Relaxed structures from a DFT study of interstitial Fe in Ge (Fd-3m)

They can include metastable forms and reference structures, such as a clean host or a free molecule. Learned potentials proposed many of the starting structures, and made any amorphous part.

A periodic cell (FeGe54, charge +3, atomic moments summing to 2.9 μB), relaxed in r2SCAN:
55
Lattice="8.5147 -8.5147 0 8.5147 0 8.5147 0 -8.5147 8.5147" pbc="T T T"
Ge 7.801 -6.388 2.137
Ge 4.963 -3.553 2.136
Ge 2.086 -0.751 2.123
Ge 6.385 -7.802 3.539
Ge 3.55 -4.969 3.539
Ge 9.212 -10.656 3.569
Ge 7.799 -9.217 4.966
Ge 4.966 -6.387 4.96
Ge 10.621 -6.375 4.98
Ge 2.136 -3.554 4.966
Ge 7.8 -3.551 4.969
Ge 4.977 -0.732 4.979
Ge 9.233 -13.466 6.393
Ge 6.403 -10.636 6.393
Ge 12.049 -10.643 6.388
Ge 3.552 -7.802 6.367
Ge 9.225 -7.819 6.388
Ge 6.382 -4.97 6.363
Ge 7.814 -12.055 7.808
Ge 4.963 -9.218 7.79
Ge 10.637 -9.231 7.811
Ge 2.137 -6.391 7.791
Ge 7.801 -6.38 7.786
Ge 13.479 -6.388 7.845
Ge 4.973 -3.552 7.786
Ge 10.581 -3.503 7.891
Ge 7.852 -0.772 7.891
Ge 9.238 -16.29 9.221
Ge 6.402 -13.466 9.214
Ge 12.045 -13.461 9.191
Ge 14.87 -10.668 9.233
Ge 3.578 -10.63 9.222
Ge 9.224 -10.644 9.221
Ge 6.407 -7.823 9.19
Ge 12.047 -7.82 9.218
Ge 9.2 -4.998 9.232
Ge 10.646 -12.057 10.633
Ge 7.811 -9.223 10.633
Ge 13.487 -9.217 10.649
Ge 4.969 -6.386 10.561
Ge 10.65 -6.382 10.65
Ge 7.812 -3.543 10.655
Ge 12.062 -16.321 11.98
Ge 9.226 -13.465 12.033
Ge 14.878 -13.504 12.05
Ge 6.402 -10.642 12.032
Ge 12.046 -10.63 12.034
Ge 9.236 -7.821 12.035
Ge 13.471 -12.009 13.485
Ge 10.649 -9.219 13.483
Ge 7.858 -6.399 13.488
Fe 13.438 -14.945 13.606
Ge 14.987 -16.369 14.93
Ge 12.016 -13.391 14.928
Ge 9.225 -10.643 14.866

A periodic cell (FeGe54, atomic moments summing to 2.1 μB), relaxed in r2SCAN:
55
Lattice="8.5147 -8.5147 0 8.5147 0 8.5147 0 -8.5147 8.5147" pbc="T T T"
Fe 7.847 -9.202 2.049
Ge 7.8 -6.379 2.105
Ge 4.973 -3.544 2.11
Ge 2.164 -0.706 2.097
Ge 3.546 -4.953 3.532
Ge 9.244 -10.635 3.564
Ge 6.365 -7.784 3.573
Ge 10.645 -6.379 4.949
Ge 7.809 -3.542 4.945
Ge 4.973 -0.696 4.948
Ge 7.803 -9.208 4.993
Ge 4.95 -6.36 4.972
Ge 2.14 -3.543 4.967
Ge 9.215 -13.469 6.377
Ge 6.378 -10.646 6.387
Ge 12.068 -10.619 6.381
Ge 3.546 -7.807 6.382
Ge 9.235 -7.784 6.389
Ge 6.399 -4.954 6.383
Ge 7.801 -12.059 7.796
Ge 4.969 -9.218 7.793
Ge 10.646 -9.211 7.796
Ge 2.14 -6.361 7.776
Ge 7.811 -6.372 7.797
Ge 13.482 -6.375 7.78
Ge 4.961 -3.543 7.78
Ge 10.652 -3.542 7.778
Ge 7.814 -0.698 7.75
Ge 9.25 -16.306 9.189
Ge 6.382 -13.485 9.216
Ge 12.066 -13.469 9.224
Ge 3.555 -10.649 9.21
Ge 9.223 -10.634 9.216
Ge 14.896 -10.629 9.196
Ge 6.39 -7.795 9.219
Ge 12.066 -7.782 9.213
Ge 9.236 -4.947 9.212
Ge 10.639 -12.056 10.629
Ge 7.807 -9.216 10.631
Ge 13.461 -9.207 10.621
Ge 4.972 -6.375 10.631
Ge 10.643 -6.372 10.623
Ge 7.818 -3.541 10.615
Ge 12.067 -16.307 12.059
Ge 9.223 -13.482 12.055
Ge 14.906 -13.462 12.052
Ge 6.387 -10.637 12.054
Ge 12.061 -10.64 12.058
Ge 9.228 -7.792 12.053
Ge 13.484 -12.053 13.463
Ge 10.643 -9.217 13.462
Ge 7.806 -6.373 13.459
Ge 14.9 -16.301 14.886
Ge 12.066 -13.474 14.884
Ge 9.233 -10.644 14.884

A periodic cell (FeGe54, atomic moments summing to 2.1 μB), relaxed in r2SCAN:
55
Lattice="8.5147 -8.5147 0 8.5147 0 8.5147 0 -8.5147 8.5147" pbc="T T T"
Fe 5.013 -6.417 2.091
Ge 7.842 -6.357 2.08
Ge 4.963 -3.521 2.116
Ge 2.125 -0.696 2.109
Ge 9.204 -10.615 3.527
Ge 6.381 -7.771 3.551
Ge 3.529 -4.929 3.593
Ge 7.788 -9.2 4.946
Ge 10.638 -6.375 4.955
Ge 4.951 -6.349 5.018
Ge 2.093 -3.507 4.968
Ge 7.803 -3.537 4.956
Ge 4.961 -0.701 4.953
Ge 9.218 -13.476 6.384
Ge 6.367 -10.617 6.371
Ge 12.062 -10.632 6.387
Ge 3.532 -7.804 6.392
Ge 9.207 -7.784 6.377
Ge 6.4 -4.939 6.402
Ge 7.804 -12.031 7.771
Ge 4.955 -9.215 7.801
Ge 10.617 -9.222 7.775
Ge 2.123 -6.378 7.796
Ge 7.806 -6.373 7.807
Ge 13.481 -6.383 7.764
Ge 4.967 -3.535 7.799
Ge 10.64 -3.543 7.795
Ge 7.802 -0.703 7.783
Ge 9.22 -16.318 9.209
Ge 6.394 -13.456 9.195
Ge 12.058 -13.47 9.221
Ge 3.536 -10.641 9.224
Ge 9.22 -10.637 9.226
Ge 14.913 -10.639 9.213
Ge 6.382 -7.798 9.225
Ge 12.052 -7.823 9.198
Ge 9.236 -4.958 9.23
Ge 10.642 -12.052 10.639
Ge 13.481 -9.256 10.608
Ge 7.805 -9.215 10.639
Ge 4.96 -6.377 10.632
Ge 10.643 -6.378 10.636
Ge 7.805 -3.546 10.629
Ge 12.056 -16.309 12.058
Ge 9.222 -13.467 12.064
Ge 14.897 -13.474 12.059
Ge 6.386 -10.633 12.066
Ge 12.06 -10.632 12.064
Ge 9.227 -7.797 12.065
Ge 13.474 -12.057 13.471
Ge 10.642 -9.218 13.472
Ge 7.802 -6.379 13.468
Ge 14.902 -16.316 14.888
Ge 12.055 -13.472 14.897
Ge 9.224 -10.637 14.899

A periodic cell (FeGe128, atomic moments summing to 2.2 μB), relaxed in r2SCAN:
129
Lattice="11.353 -11.353 0 11.353 0 11.353 0 -11.353 11.353" pbc="T T T"
Fe 7.835 -9.218 2.073
Ge 10.674 -9.228 2.129
Ge 7.803 -6.367 2.133
Ge 4.965 -3.553 2.129
Ge 2.132 -0.712 2.128
Ge 12.067 -13.483 3.546
Ge 3.543 -4.966 3.548
Ge 9.238 -10.653 3.564
Ge 6.371 -7.794 3.566
Ge 10.656 -12.071 4.98
Ge 7.806 -9.223 4.997
Ge 13.482 -9.221 4.967
Ge 4.954 -6.378 4.984
Ge 10.649 -6.385 4.974
Ge 7.806 -3.554 4.967
Ge 2.129 -3.548 4.974
Ge 4.968 -0.712 4.97
Ge 12.06 -16.32 6.389
Ge 9.221 -13.481 6.389
Ge 14.901 -13.479 6.391
Ge 6.379 -10.65 6.389
Ge 12.065 -10.636 6.39
Ge 3.542 -7.813 6.391
Ge 9.23 -7.797 6.391
Ge 6.388 -4.965 6.392
Ge 10.645 -14.898 7.809
Ge 7.805 -12.062 7.81
Ge 13.482 -12.059 7.81
Ge 4.968 -9.227 7.81
Ge 10.642 -9.223 7.81
Ge 16.322 -9.22 7.806
Ge 2.13 -6.386 7.808
Ge 7.805 -6.388 7.811
Ge 13.483 -6.393 7.804
Ge 10.642 -3.552 7.804
Ge 4.966 -3.548 7.811
Ge 7.808 -0.713 7.803
Ge 12.067 -19.167 9.221
Ge 9.218 -16.316 9.222
Ge 14.9 -16.321 9.23
Ge 6.384 -13.481 9.224
Ge 12.063 -13.478 9.229
Ge 17.745 -13.483 9.224
Ge 3.548 -10.645 9.225
Ge 9.223 -10.642 9.229
Ge 14.898 -10.633 9.224
Ge 6.385 -7.807 9.229
Ge 12.06 -7.804 9.227
Ge 9.224 -4.969 9.226
Ge 10.659 -17.727 10.628
Ge 7.798 -14.904 10.645
Ge 13.483 -14.9 10.648
Ge 4.966 -12.066 10.645
Ge 10.641 -12.065 10.648
Ge 16.31 -12.07 10.633
Ge 2.133 -9.229 10.647
Ge 13.48 -9.22 10.649
Ge 19.162 -9.226 10.609
Ge 4.969 -6.386 10.649
Ge 10.645 -6.384 10.647
Ge 16.314 -6.383 10.637
Ge 13.482 -3.55 10.644
Ge 7.811 -3.548 10.645
Ge 10.649 -0.713 10.638
Ge 7.804 -9.225 10.65
Ge 9.245 -19.142 12.041
Ge 17.726 -10.653 12.048
Ge 12.065 -22.005 12.056
Ge 14.903 -19.16 12.066
Ge 6.378 -16.325 12.059
Ge 12.065 -16.318 12.069
Ge 17.741 -16.315 12.064
Ge 3.549 -13.484 12.063
Ge 9.22 -13.487 12.063
Ge 14.9 -13.481 12.068
Ge 20.585 -13.479 12.055
Ge 6.384 -10.647 12.065
Ge 12.061 -10.643 12.065
Ge 9.224 -7.803 12.065
Ge 14.899 -7.795 12.059
Ge 12.062 -4.965 12.065
Ge 13.485 -17.741 13.485
Ge 10.641 -14.904 13.486
Ge 16.322 -14.899 13.485
Ge 7.803 -12.069 13.484
Ge 13.479 -12.064 13.485
Ge 19.163 -12.084 13.482
Ge 4.97 -9.227 13.487
Ge 10.64 -9.227 13.484
Ge 16.293 -9.222 13.485
Ge 7.807 -6.382 13.484
Ge 13.479 -6.386 13.484
Ge 10.645 -3.544 13.481
Ge 14.9 -21.998 14.903
Ge 12.062 -19.151 14.906
Ge 17.742 -19.156 14.902
Ge 9.23 -16.325 14.908
Ge 14.903 -16.32 14.899
Ge 20.578 -16.313 14.901
Ge 6.384 -13.488 14.902
Ge 12.06 -13.483 14.901
Ge 17.733 -13.476 14.905
Ge 14.898 -10.651 14.906
Ge 9.221 -10.647 14.902
Ge 12.059 -7.807 14.902
Ge 16.322 -17.737 16.319
Ge 13.483 -14.902 16.318
Ge 19.158 -14.895 16.317
Ge 10.642 -12.067 16.321
Ge 16.316 -12.065 16.325
Ge 7.806 -9.225 16.323
Ge 13.481 -9.228 16.319
Ge 10.643 -6.384 16.32
Ge 17.739 -21.996 17.742
Ge 14.905 -19.158 17.734
Ge 20.578 -19.157 17.74
Ge 12.068 -16.318 17.742
Ge 17.742 -16.317 17.732
Ge 9.222 -13.486 17.736
Ge 14.897 -13.484 17.741
Ge 12.061 -10.645 17.735
Ge 19.157 -17.736 19.156
Ge 16.324 -14.902 19.155
Ge 13.482 -12.062 19.157
Ge 10.645 -9.228 19.156
Ge 20.584 -22.005 20.571
Ge 17.735 -19.149 20.575
Ge 14.897 -16.317 20.569
Ge 12.065 -13.486 20.572

A periodic cell (FeGe128, charge +1, atomic moments summing to 2.9 μB), relaxed in r2SCAN:
129
Lattice="11.353 -11.353 0 11.353 0 11.353 0 -11.353 11.353" pbc="T T T"
Ge 10.637 -9.223 2.128
Ge 7.807 -6.396 2.127
Ge 4.963 -3.535 2.144
Ge 2.139 -0.713 2.141
Ge 9.222 -10.64 3.547
Ge 6.389 -7.808 3.547
Ge 12.061 -13.481 3.551
Ge 3.548 -4.968 3.552
Ge 10.643 -12.06 4.964
Ge 7.807 -9.224 4.969
Ge 13.471 -9.222 4.962
Ge 4.97 -6.388 4.964
Ge 10.646 -6.383 4.969
Ge 7.807 -3.561 4.96
Ge 2.128 -3.549 4.967
Ge 4.945 -0.726 4.964
Ge 12.069 -16.313 6.4
Ge 9.221 -13.474 6.384
Ge 14.892 -13.489 6.399
Ge 6.386 -10.642 6.384
Ge 12.056 -10.639 6.383
Ge 3.556 -7.807 6.384
Ge 9.226 -7.803 6.383
Ge 6.389 -4.972 6.383
Ge 10.642 -14.89 7.804
Ge 7.806 -12.057 7.804
Ge 13.471 -12.061 7.804
Ge 4.974 -9.224 7.805
Ge 10.64 -9.224 7.803
Ge 16.285 -9.2 7.819
Ge 2.141 -6.388 7.804
Ge 7.807 -6.389 7.802
Ge 13.475 -6.387 7.806
Ge 4.968 -3.56 7.803
Ge 10.644 -3.554 7.808
Ge 7.826 -0.758 7.815
Ge 12.074 -19.147 9.231
Ge 9.234 -16.313 9.229
Ge 14.903 -16.322 9.229
Ge 6.388 -13.474 9.221
Ge 12.06 -13.479 9.229
Ge 17.728 -13.494 9.231
Ge 14.893 -10.653 9.229
Ge 3.554 -10.642 9.221
Ge 9.224 -10.642 9.222
Ge 6.388 -7.803 9.222
Ge 12.056 -7.805 9.22
Ge 9.223 -4.971 9.222
Ge 10.649 -17.736 10.641
Ge 7.805 -14.895 10.639
Ge 13.482 -14.901 10.642
Ge 4.969 -12.061 10.643
Ge 10.639 -12.061 10.643
Ge 16.317 -12.068 10.641
Ge 2.137 -9.226 10.641
Ge 7.806 -9.224 10.638
Ge 13.473 -9.225 10.639
Ge 19.154 -9.221 10.619
Ge 4.971 -6.389 10.643
Ge 10.643 -6.386 10.643
Ge 7.805 -3.557 10.642
Ge 16.263 -6.33 10.722
Ge 13.481 -3.547 10.652
Ge 10.689 -0.755 10.713
Ge 9.227 -19.157 12.044
Ge 17.737 -10.647 12.044
Ge 12.083 -21.983 12.083
Ge 14.9 -19.155 12.059
Ge 6.401 -16.296 12.086
Ge 12.064 -16.317 12.06
Ge 17.734 -16.319 12.061
Ge 3.55 -13.477 12.063
Ge 9.226 -13.483 12.06
Ge 14.898 -13.483 12.06
Ge 20.564 -13.502 12.083
Ge 6.388 -10.64 12.056
Ge 12.062 -10.648 12.059
Ge 9.222 -7.806 12.056
Ge 14.876 -7.821 12.086
Ge 12.059 -4.969 12.064
Ge 13.481 -17.739 13.477
Ge 10.644 -14.903 13.478
Ge 16.32 -14.898 13.479
Ge 7.804 -12.064 13.473
Ge 13.484 -12.063 13.478
Ge 19.157 -12.055 13.481
Ge 4.967 -9.226 13.473
Ge 10.645 -9.223 13.473
Ge 16.33 -9.227 13.48
Ge 7.806 -6.385 13.473
Ge 13.469 -6.383 13.497
Ge 10.647 -3.559 13.494
Ge 14.902 -21.984 14.903
Ge 12.056 -19.151 14.894
Ge 17.723 -19.142 14.884
Ge 9.23 -16.327 14.892
Ge 14.896 -16.314 14.891
Ge 20.565 -16.322 14.904
Ge 6.397 -13.475 14.907
Ge 12.067 -13.486 14.892
Ge 17.733 -13.473 14.896
Ge 9.24 -10.659 14.885
Ge 14.909 -10.649 14.893
Ge 12.057 -7.817 14.908
Ge 16.313 -17.732 16.311
Ge 13.483 -14.9 16.317
Ge 19.158 -14.889 16.316
Ge 10.652 -12.071 16.311
Ge 16.32 -12.063 16.324
Ge 7.804 -9.225 16.266
Ge 13.497 -9.226 16.315
Ge 10.66 -6.366 16.317
Ge 17.737 -22.007 17.722
Ge 20.585 -19.157 17.724
Ge 14.889 -19.144 17.721
Ge 12.065 -16.316 17.736
Ge 17.726 -16.308 17.72
Ge 9.239 -13.497 17.718
Ge 14.899 -13.484 17.737
Ge 12.079 -10.658 17.718
Fe 19.15 -20.581 19.243
Ge 19.134 -17.704 19.171
Ge 16.323 -14.895 19.16
Ge 13.489 -12.063 19.161
Ge 10.692 -9.244 19.166
Ge 20.659 -22.076 20.596
Ge 17.65 -19.069 20.618
Ge 14.89 -16.309 20.567
Ge 12.069 -13.488 20.571

A periodic cell (FeGe54, atomic moments summing to 2 μB), relaxed in r2SCAN:
55
Lattice="8.5147 -8.5147 0 8.5147 0 8.5147 0 -8.5147 8.5147" pbc="T T T"
Ge 7.822 -6.401 2.132
Ge 4.98 -3.56 2.12
Ge 2.136 -0.716 2.116
Ge 9.244 -10.655 3.548
Ge 3.567 -4.984 3.547
Ge 6.418 -7.834 3.565
Ge 2.142 -3.562 4.946
Ge 7.831 -3.56 4.949
Ge 4.979 -0.718 4.944
Ge 7.828 -9.254 4.975
Ge 4.98 -6.413 4.952
Ge 10.67 -6.402 4.969
Ge 9.226 -13.476 6.378
Ge 6.399 -10.653 6.408
Ge 12.073 -10.651 6.35
Ge 3.558 -7.803 6.397
Ge 9.251 -7.825 6.393
Ge 6.443 -5.019 6.359
Ge 5.003 -3.58 7.669
Ge 7.811 -12.072 7.806
Ge 4.971 -9.233 7.802
Ge 10.666 -9.249 7.805
Ge 2.123 -6.383 7.786
Ge 7.834 -6.413 7.813
Ge 13.491 -6.396 7.804
Ge 10.65 -3.555 7.799
Ge 7.801 -0.707 7.792
Ge 9.229 -16.323 9.221
Ge 6.4 -13.498 9.232
Ge 12.122 -13.546 9.181
Ge 3.556 -10.654 9.228
Ge 14.954 -10.697 9.2
Ge 9.214 -10.647 9.226
Ge 6.401 -7.827 9.227
Ge 12.068 -7.798 9.226
Ge 9.246 -4.979 9.229
Fe 12.777 -11.38 9.945
Ge 7.809 -9.234 10.634
Ge 4.987 -6.424 10.635
Ge 10.656 -6.389 10.633
Ge 7.842 -3.565 10.639
Ge 10.617 -12.029 10.666
Ge 13.459 -9.189 10.67
Ge 9.222 -7.801 12.048
Ge 12.074 -16.333 12.06
Ge 9.255 -13.502 12.072
Ge 14.898 -13.479 12.055
Ge 6.401 -10.657 12.062
Ge 12.065 -10.627 12.197
Ge 13.498 -12.074 13.519
Ge 10.615 -9.197 13.502
Ge 7.806 -6.385 13.467
Ge 14.899 -16.322 14.892
Ge 12.075 -13.494 14.92
Ge 9.22 -10.654 14.911

A periodic cell (FeGe54, charge +1, atomic moments summing to 2.8 μB), relaxed in r2SCAN:
55
Lattice="8.5147 -8.5147 0 8.5147 0 8.5147 0 -8.5147 8.5147" pbc="T T T"
Ge 7.83 -6.404 2.129
Ge 4.97 -3.551 2.147
Ge 2.145 -0.721 2.112
Ge 9.252 -10.673 3.514
Ge 6.364 -7.782 3.542
Ge 3.559 -4.982 3.565
Ge 7.808 -9.239 4.857
Ge 10.701 -6.395 4.93
Ge 4.968 -6.391 4.99
Ge 2.142 -3.557 4.967
Ge 7.827 -3.569 4.978
Ge 4.996 -0.724 4.966
Ge 9.256 -13.523 6.378
Ge 6.302 -10.663 6.374
Ge 12.109 -10.673 6.381
Ge 3.554 -7.824 6.396
Ge 9.246 -7.733 6.377
Ge 6.404 -4.98 6.398
Fe 8.525 -9.95 7.101
Ge 7.822 -12.171 7.826
Ge 4.952 -9.232 7.822
Ge 10.758 -9.241 7.828
Ge 2.145 -6.412 7.804
Ge 7.809 -6.383 7.823
Ge 13.5 -6.405 7.8
Ge 4.996 -3.566 7.805
Ge 10.656 -3.569 7.804
Ge 7.822 -0.728 7.803
Ge 9.236 -16.336 9.225
Ge 12.099 -13.517 9.21
Ge 3.553 -10.669 9.236
Ge 14.918 -10.655 9.228
Ge 6.412 -7.838 9.233
Ge 9.243 -4.981 9.236
Ge 6.366 -13.513 9.27
Ge 9.258 -10.671 9.345
Ge 12.096 -7.784 9.272
Ge 13.498 -9.25 10.646
Ge 4.994 -6.414 10.632
Ge 7.816 -3.568 10.626
Ge 10.704 -12.127 10.661
Ge 7.815 -9.236 10.69
Ge 10.642 -6.395 10.663
Ge 12.096 -16.355 12.053
Ge 9.235 -13.502 12.076
Ge 14.934 -13.513 12.053
Ge 6.405 -10.671 12.09
Ge 12.08 -10.657 12.073
Ge 9.249 -7.826 12.094
Ge 13.482 -12.125 13.447
Ge 10.662 -9.252 13.492
Ge 7.819 -6.412 13.481
Ge 14.921 -16.338 14.913
Ge 12.077 -13.502 14.918
Ge 9.241 -10.663 14.915

A periodic cell (FeGe54, charge +1, atomic moments summing to 2.9 μB), relaxed in r2SCAN:
55
Lattice="8.5147 -8.5147 0 8.5147 0 8.5147 0 -8.5147 8.5147" pbc="T T T"
Fe 7.787 -9.157 2.138
Ge 7.789 -6.393 2.14
Ge 4.979 -3.56 2.123
Ge 2.193 -0.728 2.116
Ge 9.25 -10.669 3.549
Ge 3.522 -4.94 3.54
Ge 6.294 -7.718 3.628
Ge 7.805 -3.553 4.947
Ge 7.774 -9.197 4.973
Ge 10.647 -6.392 4.962
Ge 4.893 -6.308 5.038
Ge 2.13 -3.543 5.003
Ge 4.975 -0.715 4.952
Ge 9.201 -13.481 6.388
Ge 6.379 -10.658 6.387
Ge 12.064 -10.618 6.394
Ge 3.532 -7.826 6.405
Ge 9.233 -7.803 6.389
Ge 6.407 -4.945 6.41
Ge 7.814 -0.718 7.735
Ge 7.8 -12.064 7.807
Ge 4.976 -9.228 7.8
Ge 10.637 -9.226 7.809
Ge 2.143 -6.353 7.784
Ge 7.804 -6.396 7.798
Ge 13.48 -6.392 7.798
Ge 10.646 -3.559 7.795
Ge 4.943 -3.549 7.795
Ge 9.269 -16.341 9.186
Ge 6.385 -13.501 9.223
Ge 12.066 -13.48 9.245
Ge 3.57 -10.673 9.208
Ge 14.92 -10.664 9.206
Ge 9.218 -10.646 9.231
Ge 6.389 -7.81 9.227
Ge 12.066 -7.804 9.224
Ge 9.244 -4.991 9.212
Ge 10.636 -12.063 10.637
Ge 7.803 -9.227 10.634
Ge 4.973 -6.393 10.635
Ge 10.648 -6.395 10.644
Ge 7.818 -3.604 10.634
Ge 13.47 -9.205 10.659
Ge 12.075 -16.313 12.075
Ge 9.232 -13.495 12.069
Ge 14.888 -13.493 12.076
Ge 12.065 -10.66 12.072
Ge 6.391 -10.649 12.057
Ge 9.222 -7.812 12.059
Ge 13.478 -12.073 13.48
Ge 10.645 -9.224 13.463
Ge 7.806 -6.393 13.467
Ge 14.892 -16.313 14.892
Ge 12.061 -13.492 14.907
Ge 9.246 -10.667 14.881

A periodic cell (FeGe54, charge +2, net moment 4 μB), relaxed in HSE06:
55
Lattice="8.5147 -8.5147 0 8.5147 0 8.5147 0 -8.5147 8.5147" pbc="T T T"
Ge 7.799 -6.388 2.133
Ge 4.965 -3.553 2.132
Ge 2.065 -0.772 2.086
Ge 9.214 -10.654 3.592
Ge 6.384 -7.8 3.552
Ge 3.554 -4.969 3.552
Ge 7.798 -9.211 4.959
Ge 4.968 -6.386 4.952
Ge 10.612 -6.381 4.965
Ge 2.143 -3.555 4.96
Ge 7.796 -3.556 4.957
Ge 4.972 -0.739 4.964
Ge 9.236 -13.459 6.407
Ge 6.409 -10.633 6.407
Ge 12.047 -10.641 6.402
Ge 3.555 -7.799 6.375
Ge 9.226 -7.821 6.402
Ge 6.381 -4.971 6.373
Ge 7.814 -12.054 7.806
Ge 4.964 -9.215 7.783
Ge 10.635 -9.233 7.806
Ge 2.14 -6.39 7.783
Ge 7.798 -6.383 7.777
Ge 13.484 -6.384 7.847
Ge 4.97 -3.554 7.776
Ge 10.579 -3.497 7.873
Ge 7.857 -0.775 7.874
Ge 9.231 -16.284 9.227
Ge 6.407 -13.461 9.235
Ge 12.048 -13.462 9.206
Ge 14.86 -10.659 9.236
Ge 3.583 -10.637 9.228
Ge 9.225 -10.643 9.235
Ge 6.405 -7.82 9.206
Ge 12.044 -7.824 9.23
Ge 9.211 -5.009 9.236
Ge 10.644 -12.06 10.628
Ge 7.808 -9.223 10.629
Ge 13.484 -9.213 10.646
Ge 4.964 -6.389 10.572
Ge 10.655 -6.385 10.647
Ge 7.838 -3.517 10.614
Ge 12.027 -16.355 11.975
Ge 9.224 -13.464 12.044
Ge 14.913 -13.469 12.033
Ge 6.403 -10.644 12.044
Ge 12.048 -10.636 12.045
Ge 9.231 -7.82 12.047
Ge 13.48 -12.014 13.482
Ge 10.653 -9.216 13.474
Ge 7.853 -6.389 13.485
Fe 13.44 -14.942 13.562
Ge 12.011 -13.4 14.949
Ge 9.223 -10.645 14.864
Ge 14.981 -16.375 14.95

A periodic cell (FeGe54, charge +1, net moment 3 μB), relaxed in HSE06:
55
Lattice="8.5147 -8.5147 0 8.5147 0 8.5147 0 -8.5147 8.5147" pbc="T T T"
Ge 7.795 -6.378 2.123
Ge 4.975 -3.558 2.122
Ge 2.104 -0.732 2.117
Ge 6.384 -7.803 3.547
Ge 3.55 -4.969 3.546
Ge 9.222 -10.647 3.574
Ge 7.798 -9.219 4.959
Ge 4.967 -6.386 4.953
Ge 10.612 -6.364 4.97
Ge 2.136 -3.555 4.96
Ge 7.806 -3.546 4.959
Ge 4.985 -0.741 4.967
Ge 9.228 -13.472 6.394
Ge 6.396 -10.642 6.394
Ge 12.053 -10.645 6.393
Ge 3.55 -7.804 6.378
Ge 9.222 -7.815 6.392
Ge 6.386 -4.968 6.378
Ge 7.809 -12.059 7.795
Ge 4.967 -9.221 7.786
Ge 10.64 -9.227 7.794
Ge 2.133 -6.387 7.786
Ge 7.8 -6.387 7.785
Ge 13.481 -6.385 7.783
Ge 4.966 -3.553 7.785
Ge 10.595 -3.502 7.878
Ge 7.849 -0.756 7.877
Ge 9.238 -16.291 9.243
Ge 6.39 -13.477 9.209
Ge 12.05 -13.47 9.212
Ge 14.87 -10.66 9.243
Ge 3.576 -10.628 9.244
Ge 9.225 -10.643 9.22
Ge 6.398 -7.817 9.211
Ge 12.059 -7.81 9.21
Ge 9.209 -4.998 9.243
Ge 10.64 -12.059 10.626
Ge 7.809 -9.227 10.626
Ge 13.474 -9.215 10.638
Ge 4.967 -6.387 10.583
Ge 10.654 -6.395 10.638
Ge 7.823 -3.531 10.63
Ge 12.05 -16.331 12.037
Ge 9.221 -13.466 12.049
Ge 14.91 -13.476 12.042
Ge 6.401 -10.646 12.049
Ge 12.049 -10.641 12.051
Ge 9.229 -7.821 12.051
Fe 13.473 -14.908 13.545
Ge 13.465 -12.033 13.484
Ge 10.644 -9.226 13.476
Ge 7.838 -6.407 13.485
Ge 14.98 -16.401 14.942
Ge 11.982 -13.398 14.944
Ge 9.223 -10.643 14.9

A periodic cell (FeGe54, net moment 2 μB), relaxed in HSE06:
55
Lattice="8.5147 -8.5147 0 8.5147 0 8.5147 0 -8.5147 8.5147" pbc="T T T"
Fe 7.847 -9.202 2.049
Ge 7.8 -6.379 2.105
Ge 4.973 -3.544 2.11
Ge 2.164 -0.706 2.097
Ge 3.546 -4.953 3.532
Ge 9.244 -10.635 3.564
Ge 6.365 -7.784 3.573
Ge 10.645 -6.379 4.949
Ge 7.809 -3.542 4.945
Ge 4.973 -0.696 4.948
Ge 7.803 -9.208 4.993
Ge 4.95 -6.36 4.972
Ge 2.14 -3.543 4.967
Ge 9.215 -13.469 6.377
Ge 6.378 -10.646 6.387
Ge 12.068 -10.619 6.381
Ge 3.546 -7.807 6.382
Ge 9.235 -7.784 6.389
Ge 6.399 -4.954 6.383
Ge 7.801 -12.059 7.796
Ge 4.969 -9.218 7.793
Ge 10.646 -9.211 7.796
Ge 2.14 -6.361 7.776
Ge 7.811 -6.372 7.797
Ge 13.482 -6.375 7.78
Ge 4.961 -3.543 7.78
Ge 10.652 -3.542 7.778
Ge 7.814 -0.698 7.75
Ge 9.25 -16.306 9.189
Ge 6.382 -13.485 9.216
Ge 12.066 -13.469 9.224
Ge 3.555 -10.649 9.21
Ge 9.223 -10.634 9.216
Ge 14.896 -10.629 9.196
Ge 6.39 -7.795 9.219
Ge 12.066 -7.782 9.213
Ge 9.236 -4.947 9.212
Ge 10.639 -12.056 10.629
Ge 7.807 -9.216 10.631
Ge 13.461 -9.207 10.621
Ge 4.972 -6.375 10.631
Ge 10.643 -6.372 10.623
Ge 7.818 -3.541 10.615
Ge 12.067 -16.307 12.059
Ge 9.223 -13.482 12.055
Ge 14.906 -13.462 12.052
Ge 6.387 -10.637 12.054
Ge 12.061 -10.64 12.058
Ge 9.228 -7.792 12.053
Ge 13.484 -12.053 13.463
Ge 10.643 -9.217 13.462
Ge 7.806 -6.373 13.459
Ge 14.9 -16.301 14.886
Ge 12.066 -13.474 14.884
Ge 9.233 -10.644 14.884
